Relaxed structures: Y4AuAsSe2

A uniaxial stress strained Y4AuAsSe2 along [010]. Positive strain is tensile. Indices refer to the conventional cell of the ordered crystal (P2/m). The atoms and the rest of the lattice relaxed, so that the only stress is the imposed one.

Y4AuAsSe2 (P2/m), relaxed in PBEsol (VASP):
{"group": "P2/m", "cell": {"a": 7.044, "b": 4.015, "c": 7.099, "beta": 108.75}, "sites": [["As", "1e", 0.5, 0.5, 0], ["Au", "1a", 0, 0, 0], ["Se", "1f", 0, 0.5, 0.5], ["Se", "1g", 0.5, 0, 0.5], ["Y", "2m", 0.2563, 0, 0.7547], ["Y", "2n", 0.2529, 0.5, 0.2496]]}

Y4AuAsSe2 (P2/m), -1.6% uniaxial strain along [010], relaxed in r2SCAN (VASP):
{"group": "P2/m", "cell": {"a": 7.164, "b": 3.991, "c": 7.245, "beta": 108.24}, "sites": [["As", "1e", 0.5, 0.5, 0], ["Au", "1a", 0, 0, 0], ["Se", "1f", 0, 0.5, 0.5], ["Se", "1g", 0.5, 0, 0.5], ["Y", "2m", 0.2547, 0, 0.7589], ["Y", "2n", 0.2496, 0.5, 0.2455]]}

Y4AuAsSe2 (P2/m), -1.6% uniaxial strain along [010], relaxed in PBEsol (VASP):
{"group": "P2/m", "cell": {"a": 7.076, "b": 3.95, "c": 7.122, "beta": 108.26}, "sites": [["As", "1e", 0.5, 0.5, 0], ["Au", "1a", 0, 0, 0], ["Se", "1f", 0, 0.5, 0.5], ["Se", "1g", 0.5, 0, 0.5], ["Y", "2m", 0.2561, 0, 0.755], ["Y", "2n", 0.2531, 0.5, 0.2496]]}

Y4AuAsSe2 (P2/m), -0.8% uniaxial strain along [010], relaxed in r2SCAN (VASP):
{"group": "P2/m", "cell": {"a": 7.149, "b": 4.024, "c": 7.233, "beta": 108.47}, "sites": [["As", "1e", 0.5, 0.5, 0], ["Au", "1a", 0, 0, 0], ["Se", "1f", 0, 0.5, 0.5], ["Se", "1g", 0.5, 0, 0.5], ["Y", "2m", 0.255, 0, 0.7587], ["Y", "2n", 0.2493, 0.5, 0.2454]]}

Y4AuAsSe2 (P2/m), -0.8% uniaxial strain along [010], relaxed in PBEsol (VASP):
{"group": "P2/m", "cell": {"a": 7.06, "b": 3.982, "c": 7.111, "beta": 108.5}, "sites": [["As", "1e", 0.5, 0.5, 0], ["Au", "1a", 0, 0, 0], ["Se", "1f", 0, 0.5, 0.5], ["Se", "1g", 0.5, 0, 0.5], ["Y", "2m", 0.2562, 0, 0.7549], ["Y", "2n", 0.253, 0.5, 0.2496]]}

Y4AuAsSe2 (P2/m), +0.8% uniaxial strain along [010], relaxed in r2SCAN (VASP):
{"group": "P2/m", "cell": {"a": 7.117, "b": 4.089, "c": 7.211, "beta": 108.9}, "sites": [["As", "1e", 0.5, 0.5, 0], ["Au", "1a", 0, 0, 0], ["Se", "1f", 0, 0.5, 0.5], ["Se", "1g", 0.5, 0, 0.5], ["Y", "2m", 0.2554, 0, 0.7584], ["Y", "2n", 0.2487, 0.5, 0.2451]]}

Y4AuAsSe2 (P2/m), +0.8% uniaxial strain along [010], relaxed in PBEsol (VASP):
{"group": "P2/m", "cell": {"a": 7.027, "b": 4.047, "c": 7.088, "beta": 108.98}, "sites": [["As", "1e", 0.5, 0.5, 0], ["Au", "1a", 0, 0, 0], ["Se", "1f", 0, 0.5, 0.5], ["Se", "1g", 0.5, 0, 0.5], ["Y", "2m", 0.2565, 0, 0.7546], ["Y", "2n", 0.2527, 0.5, 0.2495]]}

Y4AuAsSe2 (P2/m), +1.6% uniaxial strain along [010], relaxed in r2SCAN (VASP):
{"group": "P2/m", "cell": {"a": 7.1, "b": 4.121, "c": 7.2, "beta": 109.1}, "sites": [["As", "1e", 0.5, 0.5, 0], ["Au", "1a", 0, 0, 0], ["Se", "1f", 0, 0.5, 0.5], ["Se", "1g", 0.5, 0, 0.5], ["Y", "2m", 0.2557, 0, 0.7582], ["Y", "2n", 0.2484, 0.5, 0.2449]]}

Y4AuAsSe2 (P2/m), +1.6% uniaxial strain along [010], relaxed in PBEsol (VASP):
{"group": "P2/m", "cell": {"a": 7.012, "b": 4.079, "c": 7.076, "beta": 109.21}, "sites": [["As", "1e", 0.5, 0.5, 0], ["Au", "1a", 0, 0, 0], ["Se", "1f", 0, 0.5, 0.5], ["Se", "1g", 0.5, 0, 0.5], ["Y", "2m", 0.2567, 0, 0.7545], ["Y", "2n", 0.2525, 0.5, 0.2495]]}

Y4AuAsSe2 (P2/m), +1.6% uniaxial strain along [010], other dimensions held, relaxed in r2SCAN (VASP):
{"group": "P2/m", "cell": {"a": 7.133, "b": 4.121, "c": 7.222, "beta": 108.69}, "sites": [["As", "1e", 0.5, 0.5, 0], ["Au", "1a", 0, 0, 0], ["Se", "1f", 0, 0.5, 0.5], ["Se", "1g", 0.5, 0, 0.5], ["Y", "2m", 0.2557, 0, 0.7591], ["Y", "2n", 0.2479, 0.5, 0.2445]]}

Y4AuAsSe2 (P2/m), +1.6% uniaxial strain along [010], other dimensions held, relaxed in PBEsol (VASP):
{"group": "P2/m", "cell": {"a": 7.043, "b": 4.079, "c": 7.099, "beta": 108.74}, "sites": [["As", "1e", 0.5, 0.5, 0], ["Au", "1a", 0, 0, 0], ["Se", "1f", 0, 0.5, 0.5], ["Se", "1g", 0.5, 0, 0.5], ["Y", "2m", 0.2567, 0, 0.7553], ["Y", "2n", 0.2522, 0.5, 0.2492]]}
